Relaxed structures: YZnGe

In YZnGe, one Zn atom in 12 was replaced by Al, Cu or Ga. All runs used one cell of 36 atoms, in which the atoms and the lattice relaxed.

YZnGe (P63/mmc), relaxed in PBEsol:
{"group": "P6_3/mmc", "cell": {"a": 4.173, "c": 15.513}, "sites": [["Ge", "4f", "1/3", "2/3", 0.615], ["Y", "2a", 0, 0, 0], ["Y", "2b", 0, 0, 0.25], ["Zn", "4f", "1/3", "2/3", 0.1449]]}

YZnGe (P63/mmc), relaxed in r2SCAN+D3(BJ)-ATM:
{"group": "P6_3/mmc", "cell": {"a": 4.177, "c": 15.783}, "sites": [["Ge", "4f", "1/3", "2/3", 0.1145], ["Y", "2a", 0, 0, 0], ["Y", "2b", 0, 0, 0.25], ["Zn", "4f", "1/3", "2/3", 0.6466]]}

Al substituting for Zn in YZnGe (P63/mmc), 1 in 12, relaxed in r2SCAN:
{"group": "P31m", "cell": {"a": 7.254, "c": 15.931}, "sites": [["Al", "1a", 0, 0, 0.1384], ["Ge", "1a", 0, 0, 0.6145], ["Ge", "1a", 0, 0, 0.8837], ["Ge", "2b", "1/3", "2/3", 0.6147], ["Ge", "2b", "1/3", "2/3", 0.8846], ["Ge", "3c", 0, 0.3335, 0.3852], ["Ge", "3c", 0, 0.3361, 0.1146], ["Y", "3c", 0, 0.666, 0.5008], ["Y", "3c", 0, 0.6666, 0.9983], ["Y", "3c", 0, 0.6668, 0.7496], ["Y", "3c", 0, 0.6676, 0.2516], ["Zn", "1a", 0, 0, 0.358], ["Zn", "2b", "1/3", "2/3", 0.1474], ["Zn", "2b", "1/3", "2/3", 0.3557], ["Zn", "3c", 0, 0.3332, 0.6459], ["Zn", "3c", 0, 0.3336, 0.8542]]}

Al substituting for Zn in YZnGe (P63/mmc), 1 in 12, relaxed in PBEsol:
{"group": "P31m", "cell": {"a": 7.231, "c": 15.548}, "sites": [["Al", "1a", 0, 0, 0.1389], ["Ge", "1a", 0, 0, 0.6147], ["Ge", "1a", 0, 0, 0.8838], ["Ge", "2b", "1/3", "2/3", 0.6149], ["Ge", "2b", "1/3", "2/3", 0.8844], ["Ge", "3c", 0, 0.3335, 0.3853], ["Ge", "3c", 0, 0.3368, 0.1144], ["Y", "3c", 0, 0.6661, 0.5008], ["Y", "3c", 0, 0.6663, 0.9984], ["Y", "3c", 0, 0.6667, 0.7496], ["Y", "3c", 0, 0.6671, 0.2516], ["Zn", "1a", 0, 0, 0.3582], ["Zn", "2b", "1/3", "2/3", 0.1473], ["Zn", "2b", "1/3", "2/3", 0.3563], ["Zn", "3c", 0, 0.3332, 0.6453], ["Zn", "3c", 0, 0.3335, 0.8542]]}

Al substituting for Zn in YZnGe (P63/mmc), 1 in 12, relaxed in r2SCAN+D3(BJ)-ATM:
{"group": "P31m", "cell": {"a": 7.233, "c": 15.826}, "sites": [["Al", "1a", 0, 0, 0.1384], ["Ge", "1a", 0, 0, 0.6145], ["Ge", "1a", 0, 0, 0.8837], ["Ge", "2b", "1/3", "2/3", 0.6147], ["Ge", "2b", "1/3", "2/3", 0.8845], ["Ge", "3c", 0, 0.3335, 0.3852], ["Ge", "3c", 0, 0.3361, 0.1147], ["Y", "3c", 0, 0.666, 0.5008], ["Y", "3c", 0, 0.6665, 0.9984], ["Y", "3c", 0, 0.6668, 0.7496], ["Y", "3c", 0, 0.6675, 0.2516], ["Zn", "1a", 0, 0, 0.3579], ["Zn", "2b", "1/3", "2/3", 0.1473], ["Zn", "2b", "1/3", "2/3", 0.3557], ["Zn", "3c", 0, 0.3332, 0.6459], ["Zn", "3c", 0, 0.3336, 0.8541]]}

Cu substituting for Zn in YZnGe (P63/mmc), 1 in 12, relaxed in r2SCAN:
{"group": "P31m", "cell": {"a": 7.244, "c": 15.901}, "sites": [["Cu", "1a", 0, 0, 0.1429], ["Ge", "1a", 0, 0, 0.615], ["Ge", "1a", 0, 0, 0.8857], ["Ge", "2b", "1/3", "2/3", 0.6146], ["Ge", "2b", "1/3", "2/3", 0.8866], ["Ge", "3c", 0, 0.3295, 0.1158], ["Ge", "3c", 0, 0.3338, 0.3854], ["Y", "3c", 0, 0.6669, 0.7506], ["Y", "3c", 0, 0.6669, 0.4995], ["Y", "3c", 0, 0.6679, 0.0023], ["Y", "3c", 0, 0.6718, 0.2476], ["Zn", "1a", 0, 0, 0.3539], ["Zn", "2b", "1/3", "2/3", 0.145], ["Zn", "2b", "1/3", "2/3", 0.3514], ["Zn", "3c", 0, 0.3336, 0.6463], ["Zn", "3c", 0, 0.3336, 0.855]]}

Cu substituting for Zn in YZnGe (P63/mmc), 1 in 12, relaxed in PBEsol:
{"group": "P31m", "cell": {"a": 7.224, "c": 15.472}, "sites": [["Cu", "1a", 0, 0, 0.144], ["Ge", "1a", 0, 0, 0.6153], ["Ge", "1a", 0, 0, 0.8855], ["Ge", "2b", "1/3", "2/3", 0.615], ["Ge", "2b", "1/3", "2/3", 0.8864], ["Ge", "3c", 0, 0.3288, 0.116], ["Ge", "3c", 0, 0.3336, 0.3849], ["Y", "3c", 0, 0.6668, 0.7506], ["Y", "3c", 0, 0.6669, 0.4993], ["Y", "3c", 0, 0.6678, 0.0022], ["Y", "3c", 0, 0.6703, 0.2478], ["Zn", "1a", 0, 0, 0.3537], ["Zn", "2b", "1/3", "2/3", 0.1443], ["Zn", "2b", "1/3", "2/3", 0.3524], ["Zn", "3c", 0, 0.3335, 0.645], ["Zn", "3c", 0, 0.3335, 0.8559]]}

Cu substituting for Zn in YZnGe (P63/mmc), 1 in 12, relaxed in r2SCAN+D3(BJ)-ATM:
{"group": "P31m", "cell": {"a": 7.222, "c": 15.797}, "sites": [["Cu", "1a", 0, 0, 0.1432], ["Ge", "1a", 0, 0, 0.615], ["Ge", "1a", 0, 0, 0.8856], ["Ge", "2b", "1/3", "2/3", 0.6147], ["Ge", "2b", "1/3", "2/3", 0.8865], ["Ge", "3c", 0, 0.3296, 0.1158], ["Ge", "3c", 0, 0.3338, 0.3853], ["Y", "3c", 0, 0.6669, 0.7506], ["Y", "3c", 0, 0.6669, 0.4994], ["Y", "3c", 0, 0.6679, 0.0023], ["Y", "3c", 0, 0.6715, 0.2477], ["Zn", "1a", 0, 0, 0.3539], ["Zn", "2b", "1/3", "2/3", 0.1449], ["Zn", "2b", "1/3", "2/3", 0.3515], ["Zn", "3c", 0, 0.3335, 0.6462], ["Zn", "3c", 0, 0.3336, 0.8551]]}

Ga substituting for Zn in YZnGe (P63/mmc), 1 in 12, relaxed in r2SCAN:
{"group": "P31m", "cell": {"a": 7.249, "c": 15.946}, "sites": [["Ga", "1a", 0, 0, 0.1443], ["Ge", "1a", 0, 0, 0.6146], ["Ge", "1a", 0, 0, 0.8833], ["Ge", "2b", "1/3", "2/3", 0.6143], ["Ge", "2b", "1/3", "2/3", 0.8844], ["Ge", "3c", 0, 0.3339, 0.3845], ["Ge", "3c", 0, 0.3363, 0.1131], ["Y", "3c", 0, 0.6653, 0.5009], ["Y", "3c", 0, 0.6669, 0.7494], ["Y", "3c", 0, 0.668, 0.998], ["Y", "3c", 0, 0.6691, 0.2514], ["Zn", "1a", 0, 0, 0.3641], ["Zn", "2b", "1/3", "2/3", 0.1482], ["Zn", "2b", "1/3", "2/3", 0.3554], ["Zn", "3c", 0, 0.3333, 0.6455], ["Zn", "3c", 0, 0.3338, 0.8538]]}

Ga substituting for Zn in YZnGe (P63/mmc), 1 in 12, relaxed in PBEsol:
{"group": "P31m", "cell": {"a": 7.224, "c": 15.556}, "sites": [["Ga", "1a", 0, 0, 0.1445], ["Ge", "1a", 0, 0, 0.6147], ["Ge", "1a", 0, 0, 0.8832], ["Ge", "2b", "1/3", "2/3", 0.6146], ["Ge", "2b", "1/3", "2/3", 0.8843], ["Ge", "3c", 0, 0.334, 0.3845], ["Ge", "3c", 0, 0.3367, 0.113], ["Y", "3c", 0, 0.6653, 0.5007], ["Y", "3c", 0, 0.6668, 0.7494], ["Y", "3c", 0, 0.6679, 0.9982], ["Y", "3c", 0, 0.6688, 0.2513], ["Zn", "1a", 0, 0, 0.3636], ["Zn", "2b", "1/3", "2/3", 0.148], ["Zn", "2b", "1/3", "2/3", 0.3557], ["Zn", "3c", 0, 0.3333, 0.645], ["Zn", "3c", 0, 0.3337, 0.8541]]}

Ga substituting for Zn in YZnGe (P63/mmc), 1 in 12, relaxed in r2SCAN+D3(BJ)-ATM:
{"group": "P31m", "cell": {"a": 7.228, "c": 15.832}, "sites": [["Ga", "1a", 0, 0, 0.1444], ["Ge", "1a", 0, 0, 0.6146], ["Ge", "1a", 0, 0, 0.8832], ["Ge", "2b", "1/3", "2/3", 0.6144], ["Ge", "2b", "1/3", "2/3", 0.8844], ["Ge", "3c", 0, 0.3339, 0.3844], ["Ge", "3c", 0, 0.3363, 0.1132], ["Y", "3c", 0, 0.6654, 0.5008], ["Y", "3c", 0, 0.6669, 0.7494], ["Y", "3c", 0, 0.668, 0.9981], ["Y", "3c", 0, 0.6688, 0.2514], ["Zn", "1a", 0, 0, 0.3638], ["Zn", "2b", "1/3", "2/3", 0.1481], ["Zn", "2b", "1/3", "2/3", 0.3555], ["Zn", "3c", 0, 0.3333, 0.6455], ["Zn", "3c", 0, 0.3338, 0.8537]]}
